Relaxed structures: CrPd14Te

One point defect at a time was put into CrPd14Te: Te-on-Pd antisite (site 1 of 5); Pd vacancy (site 2 of 5); Te-on-Pd antisite (site 3 of 5). The perfect cell has 32 atoms. Its lattice was held, and the atoms relaxed.

CrPd14Te (P4/mmm), spin-polarized, relaxed in r2SCAN:
{"group": "P4/mmm", "cell": {"a": 5.588, "c": 7.816}, "sites": [["Cr", "1a", 0, 0, 0], ["Pd", "1b", 0, 0, 0.5], ["Pd", "1d", 0.5, 0.5, 0.5], ["Pd", "2e", 0, 0.5, 0.5], ["Pd", "2f", 0, 0.5, 0], ["Pd", "8r", 0.2475, 0.2475, 0.2494], ["Te", "1c", 0.5, 0.5, 0]]}

CrPd14Te (P4/mmm), spin-polarized, relaxed in r2SCAN+rVV10:
{"group": "P4/mmm", "cell": {"a": 5.562, "c": 7.778}, "sites": [["Cr", "1a", 0, 0, 0], ["Pd", "1b", 0, 0, 0.5], ["Pd", "1d", 0.5, 0.5, 0.5], ["Pd", "2e", 0, 0.5, 0.5], ["Pd", "2f", 0, 0.5, 0], ["Pd", "8r", 0.2476, 0.2476, 0.2495], ["Te", "1c", 0.5, 0.5, 0]]}

A neutral Te-on-Pd antisite (site 1 of 5) in CrPd14Te (P4/mmm), 32-atom cell, spin-polarized, relaxed in r2SCAN:
{"group": "I4/mmm", "cell": {"a": 7.902, "c": 15.632}, "sites": [["Cr", "4e", 0, 0, 0.2473], ["Pd", "2a", 0, 0, 0], ["Pd", "4c", 0, 0.5, 0], ["Pd", "8f", 0.25, 0.25, 0.25], ["Pd", "8h", 0.2494, 0.2494, 0], ["Pd", "16n", 0, 0.2475, 0.1254], ["Pd", "16n", 0, 0.2484, 0.3736], ["Te", "2b", 0, 0, 0.5], ["Te", "4d", 0, 0.5, 0.25]]}

A neutral Te-on-Pd antisite (site 1 of 5) in CrPd14Te (P4/mmm), 32-atom cell, spin-polarized, relaxed in PBEsol:
{"group": "I4/mmm", "cell": {"a": 7.822, "c": 15.503}, "sites": [["Cr", "4e", 0, 0, 0.2474], ["Pd", "2a", 0, 0, 0], ["Pd", "4c", 0, 0.5, 0], ["Pd", "8f", 0.25, 0.25, 0.25], ["Pd", "8h", 0.2494, 0.2494, 0], ["Pd", "16n", 0, 0.2469, 0.1258], ["Pd", "16n", 0, 0.2479, 0.3732], ["Te", "2b", 0, 0, 0.5], ["Te", "4d", 0, 0.5, 0.25]]}

A neutral Te-on-Pd antisite (site 1 of 5) in CrPd14Te (P4/mmm), 32-atom cell, spin-polarized, relaxed in r2SCAN+rVV10:
{"group": "I4/mmm", "cell": {"a": 7.866, "c": 15.556}, "sites": [["Cr", "4e", 0, 0, 0.2476], ["Pd", "2a", 0, 0, 0], ["Pd", "4c", 0, 0.5, 0], ["Pd", "8f", 0.25, 0.25, 0.25], ["Pd", "8h", 0.2493, 0.2493, 0], ["Pd", "16n", 0, 0.2475, 0.1254], ["Pd", "16n", 0, 0.2484, 0.3737], ["Te", "2b", 0, 0, 0.5], ["Te", "4d", 0, 0.5, 0.25]]}

A neutral Pd vacancy (site 2 of 5) in CrPd14Te (P4/mmm), 32-atom cell, spin-polarized, relaxed in r2SCAN:
{"group": "I4/mmm", "cell": {"a": 7.902, "c": 15.632}, "sites": [["Cr", "4d", 0, 0.5, 0.25], ["Pd", "2b", 0, 0, 0.5], ["Pd", "4c", 0, 0.5, 0], ["Pd", "8f", 0.25, 0.25, 0.25], ["Pd", "8h", 0.2499, 0.2499, 0], ["Pd", "16n", 0, 0.2497, 0.1227], ["Pd", "16n", 0, 0.2534, 0.3748], ["Te", "4e", 0, 0, 0.2462]]}

A neutral Pd vacancy (site 2 of 5) in CrPd14Te (P4/mmm), 32-atom cell, spin-polarized, relaxed in PBEsol:
{"group": "I4/mmm", "cell": {"a": 7.822, "c": 15.503}, "sites": [["Cr", "4d", 0, 0.5, 0.25], ["Pd", "2b", 0, 0, 0.5], ["Pd", "4c", 0, 0.5, 0], ["Pd", "8f", 0.25, 0.25, 0.25], ["Pd", "8h", 0.2494, 0.2494, 0], ["Pd", "16n", 0, 0.2505, 0.1234], ["Pd", "16n", 0, 0.2539, 0.3746], ["Te", "4e", 0, 0, 0.2471]]}

A neutral Pd vacancy (site 2 of 5) in CrPd14Te (P4/mmm), 32-atom cell, spin-polarized, relaxed in r2SCAN+rVV10:
{"group": "I4/mmm", "cell": {"a": 7.866, "c": 15.556}, "sites": [["Cr", "4d", 0, 0.5, 0.25], ["Pd", "2b", 0, 0, 0.5], ["Pd", "4c", 0, 0.5, 0], ["Pd", "8f", 0.25, 0.25, 0.25], ["Pd", "8h", 0.2494, 0.2494, 0], ["Pd", "16n", 0, 0.2493, 0.1227], ["Pd", "16n", 0, 0.2534, 0.3749], ["Te", "4e", 0, 0, 0.2469]]}

A neutral Te-on-Pd antisite (site 3 of 5) in CrPd14Te (P4/mmm), 32-atom cell, spin-polarized, relaxed in r2SCAN:
{"group": "Fmmm", "cell": {"a": 11.176, "b": 11.176, "c": 15.632}, "sites": [["Cr", "8c", 0, 0.25, 0.25], ["Pd", "4a", 0, 0, 0], ["Pd", "8e", 0.25, 0.25, 0], ["Pd", "8f", 0.25, 0.25, 0.25], ["Pd", "8g", 0.2469, 0, 0], ["Pd", "8h", 0, 0.2463, 0], ["Pd", "8i", 0, 0, 0.2507], ["Pd", "32p", 0.1233, 0.1255, 0.1262], ["Pd", "32p", 0.1252, 0.1273, 0.3748], ["Te", "4b", 0, 0, 0.5], ["Te", "8d", 0.25, 0, 0.25]]}

A neutral Te-on-Pd antisite (site 3 of 5) in CrPd14Te (P4/mmm), 32-atom cell, spin-polarized, relaxed in PBEsol:
{"group": "Fmmm", "cell": {"a": 11.063, "b": 11.063, "c": 15.503}, "sites": [["Cr", "8c", 0, 0.25, 0.25], ["Pd", "4a", 0, 0, 0], ["Pd", "8e", 0.25, 0.25, 0], ["Pd", "8f", 0.25, 0.25, 0.25], ["Pd", "8g", 0.2471, 0, 0], ["Pd", "8h", 0, 0.2463, 0], ["Pd", "8i", 0, 0, 0.2508], ["Pd", "32p", 0.123, 0.1258, 0.1265], ["Pd", "32p", 0.1248, 0.1277, 0.3744], ["Te", "4b", 0, 0, 0.5], ["Te", "8d", 0.25, 0, 0.25]]}

A neutral Te-on-Pd antisite (site 3 of 5) in CrPd14Te (P4/mmm), 32-atom cell, spin-polarized, relaxed in r2SCAN+rVV10:
{"group": "Fmmm", "cell": {"a": 11.124, "b": 11.124, "c": 15.556}, "sites": [["Cr", "8c", 0, 0.25, 0.25], ["Pd", "4a", 0, 0, 0], ["Pd", "8e", 0.25, 0.25, 0], ["Pd", "8f", 0.25, 0.25, 0.25], ["Pd", "8g", 0.2469, 0, 0], ["Pd", "8h", 0, 0.2463, 0], ["Pd", "8i", 0, 0, 0.2507], ["Pd", "32p", 0.1233, 0.1255, 0.1261], ["Pd", "32p", 0.1252, 0.1273, 0.3748], ["Te", "4b", 0, 0, 0.5], ["Te", "8d", 0.25, 0, 0.25]]}
